Relaxed structures: Zr2NbMo3N6

In Zr2NbMo3N6, one Zr atom in 6 (site 1 of 2) was replaced by Sn or Hf. All runs used one cell of 36 atoms, in which the atoms and the lattice relaxed.

Zr2NbMo3N6 (P312), relaxed in r2SCAN (VASP):
{"group": "P312", "cell": {"a": 5.098, "c": 5.798}, "sites": [["Mo", "1c", "1/3", "2/3", 0], ["Mo", "1d", "1/3", "2/3", 0.5], ["Mo", "1f", "2/3", "1/3", 0.5], ["N", "6l", 0.3419, 0, 0.2504], ["Nb", "1e", "2/3", "1/3", 0], ["Zr", "1a", 0, 0, 0], ["Zr", "1b", 0, 0, 0.5]]}

Zr2NbMo3N6 (P312), relaxed in PBEsol (VASP):
{"group": "P312", "cell": {"a": 5.054, "c": 5.767}, "sites": [["Mo", "1c", "1/3", "2/3", 0], ["Mo", "1d", "1/3", "2/3", 0.5], ["Mo", "1f", "2/3", "1/3", 0.5], ["N", "6l", 0.0013, 0.3448, 0.2511], ["Nb", "1e", "2/3", "1/3", 0], ["Zr", "1a", 0, 0, 0], ["Zr", "1b", 0, 0, 0.5]]}

Sn substituting for Zr (site 1 of 2) in Zr2NbMo3N6 (P312), 1 in 6, relaxed in r2SCAN (VASP):
{"group": "R32", "cell": {"a": 8.857, "c": 17.499}, "sites": [["Mo", "9d", 0, 0.3162, 0], ["Mo", "9e", 0, 0.3182, 0.5], ["Mo", "9e", 0, 0.6834, 0.5], ["N", "18f", 0.0967, 0.5473, 0.5681], ["N", "18f", 0.1002, 0.5499, 0.921], ["N", "18f", 0.1071, 0.5542, 0.2533], ["Nb", "9d", 0, 0.6836, 0], ["Sn", "3a", 0, 0, 0], ["Zr", "3b", 0, 0, 0.5], ["Zr", "6c", 0, 0, 0.1712], ["Zr", "6c", 0, 0, 0.334]]}

Sn substituting for Zr (site 1 of 2) in Zr2NbMo3N6 (P312), 1 in 6, relaxed in PBEsol (VASP):
{"group": "R32", "cell": {"a": 8.77, "c": 17.409}, "sites": [["Mo", "9d", 0, 0.3245, 0], ["Mo", "9e", 0, 0.3224, 0.5], ["Mo", "9e", 0, 0.6792, 0.5], ["N", "18f", 0.0949, 0.5467, 0.5712], ["N", "18f", 0.1, 0.5495, 0.919], ["N", "18f", 0.1053, 0.5524, 0.252], ["Nb", "9d", 0, 0.678, 0], ["Sn", "3a", 0, 0, 0], ["Zr", "3b", 0, 0, 0.5], ["Zr", "6c", 0, 0, 0.1704], ["Zr", "6c", 0, 0, 0.3338]]}

Hf substituting for Zr (site 1 of 2) in Zr2NbMo3N6 (P312), 1 in 6, relaxed in r2SCAN (VASP):
{"group": "R32", "cell": {"a": 8.823, "c": 17.38}, "sites": [["Hf", "3a", 0, 0, 0], ["Mo", "9d", 0, 0.3351, 0], ["Mo", "9e", 0, 0.3347, 0.5], ["Mo", "9e", 0, 0.6652, 0.5], ["N", "18f", 0.1049, 0.5524, 0.2494], ["N", "18f", 0.1057, 0.5528, 0.9163], ["N", "18f", 0.108, 0.5543, 0.585], ["Nb", "9d", 0, 0.665, 0], ["Zr", "3b", 0, 0, 0.5], ["Zr", "6c", 0, 0, 0.1664], ["Zr", "6c", 0, 0, 0.3334]]}

Hf substituting for Zr (site 1 of 2) in Zr2NbMo3N6 (P312), 1 in 6, relaxed in PBEsol (VASP):
{"group": "R32", "cell": {"a": 8.744, "c": 17.3}, "sites": [["Hf", "3a", 0, 0, 0], ["Mo", "9d", 0, 0.3336, 0], ["Mo", "9e", 0, 0.3337, 0.5], ["Mo", "9e", 0, 0.6663, 0.5], ["N", "18f", 0.1036, 0.551, 0.2494], ["N", "18f", 0.104, 0.5513, 0.9163], ["N", "18f", 0.1063, 0.5527, 0.584], ["Nb", "9d", 0, 0.6662, 0], ["Zr", "3b", 0, 0, 0.5], ["Zr", "6c", 0, 0, 0.1666], ["Zr", "6c", 0, 0, 0.3334]]}
